Computed properties of Hf2Ti3C5 (R-3m)

The starting structure is that of TiC (Fm-3m), with 2/5 of the Ti replaced by Hf in one ordered arrangement.

VASP relaxed the cell in PBE, with PBE PAW potentials (C, Ti_sv, Hf_pv), a 520 eV cutoff, Gaussian smearing of 0.1 eV. A copy was also relaxed with the machine-learned potential PET-MAD-S 1.6.

Computing times, on virtual CPUs of a shared server
Method | k-points | One run
PBE (VASP) | 12×12×12 | 4 min on 4 CPUs
r2SCAN (VASP) | 12×12×12 | 2.2 min on 16 CPUs
PET-MAD-S 1.6 | n/a | under 1 s on 1 CPU
One run is the wall time to compute the 10-atom cell from scratch, at fixed geometry with those k-points, plus any analysis of its bands, orbitals and charges, which differs between methods.

The density of states is a broadened average over interpolated bands, and can be 20% or more from the value at the Fermi level itself. The formation energy's elemental references include diamond-cubic C. The k-mesh alone can make changes of about 3% in the density of states, so its trend here is hardly resolved.

data_Hf2Ti3C5
_symmetry_space_group_name_H-M 'R-3m'
_symmetry_Int_Tables_number 166
_cell_length_a 3.166
_cell_length_b 3.166
_cell_length_c 38.551
_cell_angle_alpha 90
_cell_angle_beta 90
_cell_angle_gamma 120
loop_
_atom_site_label
_atom_site_fract_x
_atom_site_fract_y
_atom_site_fract_z
C1 0 0 0.4042
C2 0 0 0.1986
C3 0 0 0
Ti1 0 0 0.1029
Ti2 0 0 0.5
Hf1 0 0 0.2978

At 0 K, PET-MAD-S 1.6 finds no imaginary vibration in a supercell of 40 atoms.

Formation energy (eV/atom): PBE gives −0.896, PET-MAD-S 1.6 gives −1.047
Volume per atom (Å³): PBE gives 11.16, PET-MAD-S 1.6 gives 11.15
Bulk modulus (GPa): PET-MAD-S 1.6 gives 226
Density of states at E_F (states/eV per atom): PBE gives 0.16

It has no band gap in PBE, and the states at the Fermi level are mainly C p and Ti d.